Relaxed structures: ZrSi

A uniaxial stress strained ZrSi along [010]. Positive strain is tensile. The atoms and the rest of the lattice relaxed, so that the only stress is the imposed one.

ZrSi (Cmcm), relaxed in AM05 (SIESTA):
{"group": "Cmcm", "cell": {"a": 3.73, "b": 9.884, "c": 3.738}, "sites": [["Si", "4c", 0, 0.4213, 0.25], ["Zr", "4c", 0, 0.1453, 0.25]]}

ZrSi (Cmcm), -1.2% uniaxial strain along [010], relaxed in r2SCAN (our DFT code):
{"group": "Cmcm", "cell": {"a": 3.78, "b": 9.826, "c": 3.767}, "sites": [["Si", "4c", 0, 0.422, 0.75], ["Zr", "4c", 0, 0.1446, 0.75]]}

ZrSi (Cmcm), -1.2% uniaxial strain along [010], relaxed in PBEsol (our DFT code):
{"group": "Cmcm", "cell": {"a": 3.741, "b": 9.762, "c": 3.749}, "sites": [["Si", "4c", 0, 0.4213, 0.25], ["Zr", "4c", 0, 0.1447, 0.25]]}

ZrSi (Cmcm), -1.2% uniaxial strain along [010], relaxed in r2SCAN+SOC (our DFT code):
{"group": "Cmcm", "cell": {"a": 3.78, "b": 9.825, "c": 3.767}, "sites": [["Si", "4c", 0, 0.422, 0.75], ["Zr", "4c", 0, 0.1446, 0.75]]}

ZrSi (Cmcm), -1.2% uniaxial strain along [010], relaxed in HISS (our DFT code):
{"group": "Cmcm", "cell": {"a": 3.765, "b": 9.776, "c": 3.736}, "sites": [["Si", "4c", 0, 0.4216, 0.75], ["Zr", "4c", 0, 0.1451, 0.75]]}

ZrSi (Cmcm), -1.2% uniaxial strain along [010], relaxed in HSE06 (our DFT code):
{"group": "Cmcm", "cell": {"a": 3.769, "b": 9.798, "c": 3.75}, "sites": [["Si", "4c", 0, 0.4212, 0.75], ["Zr", "4c", 0, 0.145, 0.75]]}

ZrSi (Cmcm), +1.2% uniaxial strain along [010], relaxed in r2SCAN (our DFT code):
{"group": "Cmcm", "cell": {"a": 3.76, "b": 10.064, "c": 3.752}, "sites": [["Si", "4c", 0, 0.4222, 0.75], ["Zr", "4c", 0, 0.1456, 0.75]]}

ZrSi (Cmcm), +1.2% uniaxial strain along [010], relaxed in PBEsol (our DFT code):
{"group": "Cmcm", "cell": {"a": 3.721, "b": 9.999, "c": 3.735}, "sites": [["Si", "4c", 0, 0.4215, 0.25], ["Zr", "4c", 0, 0.1458, 0.25]]}

ZrSi (Cmcm), +1.2% uniaxial strain along [010], relaxed in r2SCAN+SOC (our DFT code):
{"group": "Cmcm", "cell": {"a": 3.76, "b": 10.064, "c": 3.752}, "sites": [["Si", "4c", 0, 0.4222, 0.75], ["Zr", "4c", 0, 0.1456, 0.75]]}

ZrSi (Cmcm), +1.2% uniaxial strain along [010], relaxed in HISS (our DFT code):
{"group": "Cmcm", "cell": {"a": 3.748, "b": 10.013, "c": 3.723}, "sites": [["Si", "4c", 0, 0.4218, 0.75], ["Zr", "4c", 0, 0.1459, 0.75]]}

ZrSi (Cmcm), +1.2% uniaxial strain along [010], relaxed in HSE06 (our DFT code):
{"group": "Cmcm", "cell": {"a": 3.752, "b": 10.036, "c": 3.736}, "sites": [["Si", "4c", 0, 0.4213, 0.75], ["Zr", "4c", 0, 0.1458, 0.75]]}

ZrSi (Cmcm), +2.4% uniaxial strain along [010], relaxed in r2SCAN (our DFT code):
{"group": "Cmcm", "cell": {"a": 3.751, "b": 10.184, "c": 3.746}, "sites": [["Si", "4c", 0, 0.4224, 0.75], ["Zr", "4c", 0, 0.146, 0.75]]}

ZrSi (Cmcm), +2.4% uniaxial strain along [010], relaxed in PBEsol (our DFT code):
{"group": "Cmcm", "cell": {"a": 3.713, "b": 10.118, "c": 3.728}, "sites": [["Si", "4c", 0, 0.4216, 0.25], ["Zr", "4c", 0, 0.1462, 0.25]]}

ZrSi (Cmcm), +2.4% uniaxial strain along [010], relaxed in r2SCAN+SOC (our DFT code):
{"group": "Cmcm", "cell": {"a": 3.751, "b": 10.183, "c": 3.746}, "sites": [["Si", "4c", 0, 0.4223, 0.75], ["Zr", "4c", 0, 0.146, 0.75]]}

ZrSi (Cmcm), +2.4% uniaxial strain along [010], relaxed in HISS (our DFT code):
{"group": "Cmcm", "cell": {"a": 3.74, "b": 10.132, "c": 3.718}, "sites": [["Si", "4c", 0, 0.4219, 0.75], ["Zr", "4c", 0, 0.1463, 0.75]]}

ZrSi (Cmcm), +2.4% uniaxial strain along [010], relaxed in HSE06 (our DFT code):
{"group": "Cmcm", "cell": {"a": 3.743, "b": 10.155, "c": 3.73}, "sites": [["Si", "4c", 0, 0.4215, 0.75], ["Zr", "4c", 0, 0.1462, 0.75]]}

ZrSi (Cmcm), +2.4% uniaxial strain along [010], relaxed in AM05 (SIESTA):
{"group": "Cmcm", "cell": {"a": 3.713, "b": 10.122, "c": 3.725}, "sites": [["Si", "4c", 0, 0.4216, 0.25], ["Zr", "4c", 0, 0.1462, 0.25]]}

ZrSi (Cmcm), +2.4% uniaxial strain along [010], other dimensions held, relaxed in r2SCAN (our DFT code):
{"group": "Cmcm", "cell": {"a": 3.77, "b": 10.184, "c": 3.759}, "sites": [["Si", "4c", 0, 0.4222, 0.75], ["Zr", "4c", 0, 0.1457, 0.75]]}

ZrSi (Cmcm), +2.4% uniaxial strain along [010], other dimensions held, relaxed in PBEsol (our DFT code):
{"group": "Cmcm", "cell": {"a": 3.731, "b": 10.118, "c": 3.742}, "sites": [["Si", "4c", 0, 0.4215, 0.25], ["Zr", "4c", 0, 0.1459, 0.25]]}

ZrSi (Cmcm), +2.4% uniaxial strain along [010], other dimensions held, relaxed in r2SCAN+SOC (our DFT code):
{"group": "Cmcm", "cell": {"a": 3.77, "b": 10.183, "c": 3.759}, "sites": [["Si", "4c", 0, 0.4222, 0.75], ["Zr", "4c", 0, 0.1457, 0.75]]}

ZrSi (Cmcm), +2.4% uniaxial strain along [010], other dimensions held, relaxed in HISS (our DFT code):
{"group": "Cmcm", "cell": {"a": 3.756, "b": 10.132, "c": 3.73}, "sites": [["Si", "4c", 0, 0.4218, 0.75], ["Zr", "4c", 0, 0.1461, 0.75]]}

ZrSi (Cmcm), +2.4% uniaxial strain along [010], other dimensions held, relaxed in HSE06 (our DFT code):
{"group": "Cmcm", "cell": {"a": 3.76, "b": 10.155, "c": 3.743}, "sites": [["Si", "4c", 0, 0.4213, 0.75], ["Zr", "4c", 0, 0.146, 0.75]]}
